Relaxed structures: AlTaO4

Hydrostatic pressure was applied to AlTaO4. The atoms and the lattice relaxed at each pressure.

AlTaO4 (P-4m2), at 4 GPa, relaxed in PBE (GPAW):
{"group": "P-4m2", "cell": {"a": 3.399, "c": 5.137}, "sites": [["Al", "1c", 0.5, 0.5, 0.5], ["O", "2g", 0, 0.5, 0.1726], ["O", "2g", 0, 0.5, 0.6726], ["Ta", "1a", 0, 0, 0]]}

AlTaO4 (P-4m2), at 8 GPa, relaxed in PBE (GPAW):
{"group": "P-4m2", "cell": {"a": 3.383, "c": 5.085}, "sites": [["Al", "1c", 0.5, 0.5, 0.5], ["O", "2g", 0, 0.5, 0.1759], ["O", "2g", 0, 0.5, 0.6742], ["Ta", "1a", 0, 0, 0]]}

AlTaO4 (P-4m2), at 12 GPa, relaxed in PBE (GPAW):
{"group": "P-4m2", "cell": {"a": 3.369, "c": 5.04}, "sites": [["Al", "1c", 0.5, 0.5, 0.5], ["O", "2g", 0, 0.5, 0.1788], ["O", "2g", 0, 0.5, 0.6756], ["Ta", "1a", 0, 0, 0]]}

AlTaO4 (P-4m2), at 16 GPa, relaxed in PBE (GPAW):
{"group": "P-4m2", "cell": {"a": 3.355, "c": 4.999}, "sites": [["Al", "1c", 0.5, 0.5, 0.5], ["O", "2g", 0, 0.5, 0.1815], ["O", "2g", 0, 0.5, 0.6769], ["Ta", "1a", 0, 0, 0]]}
